Relaxed structures: Sc6ZnTe2

In Sc6ZnTe2, one Sc atom in 18 (12-fold site) was replaced by Ti, Y or Hf. All runs used one cell of 27 atoms, in which the atoms and the lattice relaxed.

Sc6ZnTe2 (P-62m), relaxed in HSE06:
{"group": "P-62m", "cell": {"a": 7.767, "c": 3.847}, "sites": [["Sc", "3f", 0, 0.3962, 0], ["Sc", "3g", 0, 0.7539, 0.5], ["Te", "2d", "1/3", "2/3", 0.5], ["Zn", "1a", 0, 0, 0]]}

Ti substituting for Sc (12-fold site) in Sc6ZnTe2 (P-62m), 1 in 18, relaxed in r2SCAN:
27
Lattice="7.714 0.0062 3.8545 -3.8508 6.6697 3.8527 -3.8623 -6.6774 3.8545" pbc="T T T"
Sc -0.935 -1.587 1.903
Sc 1.842 0.016 1.903
Ti -0.918 1.59 1.935
Sc 1.518 -2.63 3.835
Sc -3.023 0.013 3.837
Zn -0.023 0.04 3.845
Sc 1.5 2.625 3.837
Sc -2.299 3.982 3.822
Sc -2.367 -4.043 3.872
Sc 4.684 0.028 3.872
Te -0.016 -4.453 5.782
Te -3.863 -2.279 5.782
Te 3.864 -2.212 5.782
Sc -0.951 -1.641 5.794
Sc 1.896 0.003 5.794
Sc -0.952 1.65 5.827
Te -3.87 2.232 5.782
Te 3.906 2.206 5.782
Te 0.002 4.468 5.782
Zn 3.808 -6.595 7.704
Sc -3.067 -0.012 7.706
Zn 0.017 -0.029 7.716
Sc 1.544 2.65 7.706
Sc 1.557 -2.697 7.761
Sc -0.936 -1.661 9.645
Sc 1.906 -0.02 9.645
Sc -0.962 1.667 9.576

Ti substituting for Sc (12-fold site) in Sc6ZnTe2 (P-62m), 1 in 18, relaxed in PBEsol:
27
Lattice="7.6585 0.0034 3.7682 -3.8256 6.6261 3.7667 -3.8322 -6.6307 3.7682" pbc="T T T"
Sc -0.939 -1.607 1.864
Sc 1.861 0.009 1.864
Ti -0.935 1.62 1.888
Sc -3.017 0.013 3.749
Sc 1.497 2.619 3.749
Sc -2.276 3.942 3.736
Sc -2.338 -4.004 3.788
Sc 1.515 -2.625 3.757
Zn -0.027 0.046 3.752
Sc 4.637 0.023 3.788
Te -0.015 -4.422 5.651
Te -3.833 -2.261 5.651
Te 3.838 -2.198 5.651
Sc -0.95 -1.644 5.658
Sc -5.747 -0.027 5.665
Sc 1.899 0.001 5.658
Sc -0.958 1.659 5.686
Te -3.843 2.214 5.655
Te 3.874 2.189 5.651
Te 0.004 4.435 5.655
Sc 2.897 4.964 5.665
Zn 3.785 -6.556 7.538
Sc -3.051 -0.012 7.534
Zn 0.01 -0.017 7.547
Sc 1.536 2.636 7.534
Sc 1.552 -2.689 7.58
Sc -0.966 1.674 9.376

Ti substituting for Sc (12-fold site) in Sc6ZnTe2 (P-62m), 1 in 18, relaxed in HSE06:
27
Lattice="7.7171 0.0138 3.8636 -3.8448 6.6594 3.86 -3.8705 -6.6763 3.8636" pbc="T T T"
Sc -0.929 -1.564 1.904
Sc 1.819 0.023 1.904
Ti -0.908 1.573 1.947
Sc 1.514 -2.623 3.821
Sc -2.297 3.979 3.838
Sc -2.383 -4.046 3.869
Sc -3.017 0.009 3.853
Zn -0.028 0.049 3.859
Sc 4.695 0.041 3.869
Sc 1.501 2.617 3.853
Te -0.025 -4.453 5.794
Te -3.869 -2.293 5.801
Te 3.868 -2.205 5.794
Sc -0.955 -1.644 5.81
Sc 1.901 0.005 5.81
Te -3.873 2.227 5.793
Te 3.921 2.204 5.801
Te 0.008 4.468 5.793
Sc -0.947 1.64 5.881
Zn 3.786 -6.558 7.715
Zn 0.038 -0.065 7.723
Sc -3.075 -0.021 7.728
Sc 1.555 2.653 7.728
Sc 1.56 -2.702 7.798
Sc -0.963 1.668 9.55
Sc -0.936 -1.664 9.666
Sc 1.909 -0.021 9.666

Y substituting for Sc (12-fold site) in Sc6ZnTe2 (P-62m), 1 in 18, relaxed in r2SCAN:
27
Lattice="7.8197 0.0128 3.8532 -3.8976 6.7508 3.8508 -3.921 -6.7657 3.8532" pbc="T T T"
Sc -0.98 -1.691 1.94
Sc 1.954 0.003 1.94
Y -0.971 1.681 1.919
Sc -2.336 -4.072 3.845
Sc 4.694 -0.013 3.845
Zn -3.843 6.657 3.828
Sc 1.552 -2.689 3.874
Zn 0.042 -0.074 3.882
Sc -3.123 -0.006 3.853
Sc 1.567 2.702 3.853
Sc -2.364 4.095 3.85
Sc -0.965 1.671 5.735
Sc 2.943 -5.097 5.827
Te 0.003 -4.51 5.784
Te 3.905 -2.258 5.784
Te -3.885 -2.187 5.779
Sc -0.961 -1.676 5.797
Sc 1.932 -0.006 5.797
Te -3.901 2.242 5.776
Te 3.837 2.271 5.779
Te 0.01 4.5 5.776
Sc 1.538 -2.664 7.687
Sc -3.088 0.016 7.71
Zn -0.022 0.038 7.695
Sc 1.53 2.682 7.71
Sc -0.979 -1.66 9.599
Sc 1.927 0.018 9.599

Y substituting for Sc (12-fold site) in Sc6ZnTe2 (P-62m), 1 in 18, relaxed in PBEsol:
27
Lattice="7.7575 0.0145 3.7717 -3.8653 6.6948 3.7697 -3.8913 -6.7109 3.7717" pbc="T T T"
Sc -0.983 -1.691 1.895
Sc 1.956 0.006 1.895
Y -0.964 1.669 1.879
Zn -3.811 6.602 3.739
Sc -2.317 -4.026 3.765
Sc 1.543 -2.672 3.783
Zn 0.046 -0.08 3.808
Sc -3.105 -0.006 3.771
Sc 4.645 -0.007 3.765
Sc 1.558 2.687 3.771
Sc -2.339 4.051 3.768
Sc -0.965 1.671 5.62
Sc 2.908 -5.036 5.697
Te 0.002 -4.471 5.662
Te -3.86 -2.176 5.658
Te 3.871 -2.237 5.662
Sc -0.97 -1.681 5.681
Sc 1.941 -0.001 5.681
Te -3.869 2.226 5.653
Te 3.815 2.255 5.658
Te 0.007 4.464 5.653
Sc 1.53 -2.649 7.535
Sc -3.081 0.016 7.547
Zn -0.018 0.031 7.533
Sc 1.527 2.676 7.547
Sc -0.988 -1.664 9.394
Sc 1.935 0.023 9.394

Y substituting for Sc (12-fold site) in Sc6ZnTe2 (P-62m), 1 in 18, relaxed in HSE06:
27
Lattice="7.8243 0.0139 3.8559 -3.8984 6.7522 3.8525 -3.9242 -6.7691 3.8559" pbc="T T T"
Y -0.976 1.69 1.919
Sc -0.978 -1.689 1.952
Sc 1.952 0.003 1.952
Sc -2.338 -4.081 3.845
Sc 4.704 -0.016 3.845
Zn -3.843 6.657 3.84
Sc 1.554 -2.692 3.895
Zn 0.034 -0.06 3.88
Sc -3.125 -0.006 3.858
Sc 1.567 2.703 3.858
Sc -2.367 4.1 3.853
Sc -0.969 1.678 5.735
Sc 2.948 -5.106 5.836
Te 0.003 -4.517 5.788
Te 3.911 -2.261 5.788
Te -3.885 -2.188 5.78
Sc -0.957 -1.676 5.793
Sc 1.93 -0.009 5.793
Te -3.907 2.237 5.782
Te 3.837 2.271 5.78
Te 0.016 4.502 5.782
Sc 1.539 -2.666 7.671
Sc -3.085 0.012 7.715
Zn -0.025 0.043 7.694
Sc 1.532 2.678 7.715
Sc -0.972 -1.656 9.603
Sc 1.92 0.014 9.603

Hf substituting for Sc (12-fold site) in Sc6ZnTe2 (P-62m), 1 in 18, relaxed in r2SCAN:
27
Lattice="7.7551 0.0119 3.8475 -3.8678 6.6991 3.8486 -3.8878 -6.7101 3.8475" pbc="T T T"
Sc -0.951 -1.614 1.909
Sc 1.873 0.016 1.909
Hf -0.924 1.601 1.925
Sc -3.054 0.008 3.818
Sc 1.52 2.649 3.818
Sc -2.315 4.01 3.773
Sc -2.356 -4.059 3.882
Sc 1.531 -2.651 3.856
Zn 0.027 -0.047 3.869
Sc 4.693 0.01 3.882
Sc -0.969 1.678 5.71
Sc 2.895 -5.015 5.83
Te -0.012 -4.478 5.778
Te -3.861 -2.233 5.769
Te 3.884 -2.229 5.778
Sc -0.947 -1.651 5.831
Sc 1.904 -0.006 5.831
Te -3.891 2.245 5.769
Te 3.864 2.227 5.769
Te 0.001 4.493 5.769
Sc -3.072 0.016 7.692
Zn -0.048 0.082 7.702
Sc 1.522 2.668 7.692
Sc 1.564 -2.71 7.761
Sc -0.952 -1.661 9.576
Sc 1.915 -0.006 9.576
Zn 0.016 -0.028 11.516

Hf substituting for Sc (12-fold site) in Sc6ZnTe2 (P-62m), 1 in 18, relaxed in PBEsol:
27
Lattice="7.6952 0.0083 3.7658 -3.8409 6.6526 3.7667 -3.8548 -6.6601 3.7658" pbc="T T T"
Sc -0.955 -1.624 1.872
Sc 1.884 0.015 1.872
Hf -0.928 1.608 1.879
Sc -3.039 0.013 3.738
Sc 1.509 2.639 3.738
Sc -2.295 3.974 3.705
Sc -2.331 -4.017 3.797
Sc 1.526 -2.643 3.774
Zn 0.022 -0.038 3.79
Sc 4.644 0.01 3.797
Te -3.834 -2.216 5.646
Sc -0.971 1.682 5.6
Te -3.861 2.231 5.648
Te 3.836 2.212 5.646
Te -0.001 4.459 5.648
Sc 2.867 -4.966 5.701
Te -0.011 -4.445 5.654
Te 3.855 -2.212 5.654
Sc -0.95 -1.656 5.701
Sc 1.909 -0.006 5.701
Sc -3.061 0.014 7.53
Zn -0.041 0.07 7.541
Sc 1.519 2.658 7.53
Sc 1.556 -2.695 7.585
Sc -0.956 -1.668 9.374
Sc 1.923 -0.007 9.374
Zn 0.018 -0.031 11.266

Hf substituting for Sc (12-fold site) in Sc6ZnTe2 (P-62m), 1 in 18, relaxed in HSE06:
27
Lattice="7.7618 0.0109 3.8436 -3.8726 6.7075 3.8459 -3.8904 -6.7165 3.8436" pbc="T T T"
Sc -0.946 -1.608 1.905
Sc 1.865 0.015 1.905
Hf -0.926 1.603 1.927
Sc 1.53 -2.65 3.85
Sc -3.054 0.005 3.812
Sc 1.523 2.647 3.812
Sc -2.322 4.022 3.757
Sc -2.356 -4.069 3.877
Zn 0.035 -0.06 3.88
Sc 4.701 0.006 3.877
Sc -0.973 1.686 5.696
Sc 2.891 -5.007 5.828
Te -0.013 -4.488 5.775
Te -3.862 -2.24 5.765
Te 3.893 -2.233 5.775
Sc -0.951 -1.66 5.847
Sc 1.913 -0.007 5.847
Te 3.871 2.225 5.765
Te -3.898 2.255 5.762
Te -0.003 4.503 5.762
Sc -3.08 0.021 7.69
Zn -0.059 0.102 7.69
Sc 1.522 2.678 7.69
Sc 1.568 -2.717 7.77
Sc -0.956 -1.672 9.548
Sc 1.926 -0.008 9.548
Zn 0.017 -0.029 11.495
